Trigonal InGa2PBi2 from first principles

InGa2PBi2 was built from InGa2PAs2 (P3m1; itself made from GaAs by substitution) by replacing As by Bi.

Method
We optimised the atoms and lattice with plane-wave PBEsol in VASP, keeping the symmetry. For comparison we relaxed it with the machine-learned potential PET-OMat-S.

Computing times, on virtual CPUs of a shared server
Method | k-points | One run
PBEsol (VASP) | 12×12×4 | not given
SCAN (GPAW) | 12×12×4 | 3.4 min on 8 CPUs
PET-OMat-S | n/a | under 1 s on 1 CPU
One run is the wall time to compute the 6-atom cell from scratch, at fixed geometry with those k-points, plus any analysis of its bands, orbitals and charges, which differs between methods.

The density of states is a broadened average over interpolated bands, and can be 20% or more from the value at the Fermi level itself. The formation energy's elemental references include orthorhombic P.

Structure
{"space_group": "P3m1 (No. 156)", "abc_angstrom": [4.331, 4.331, 10.881], "angles": [90, 90, 120], "sites": [["P", "1c", 0.6667, 0.3333, 0.5817], ["Ga", "1c", 0.6667, 0.3333, 0.3653], ["Ga", "1b", 0.3333, 0.6667, 0.6341], ["Bi", "1a", 0, 0, 0.2724], ["Bi", "1b", 0.3333, 0.6667, 0.8878], ["In", "1a", 0, 0, 0.0086]]}

Properties
Property | PBEsol | PET-OMat-S
Formation energy (eV/atom) | 0.050 | 0.034
Volume per atom (Å³) | 29.46 | 31.22
Bulk modulus (GPa) | n/a | 38
Density of states at E_F (states/eV per atom) | 0.18 | n/a

It has no band gap in PBEsol.

Stability
At 0 K, PET-OMat-S finds a vibration that is very soft or unstable. In PBEsol it is unstable against its elements.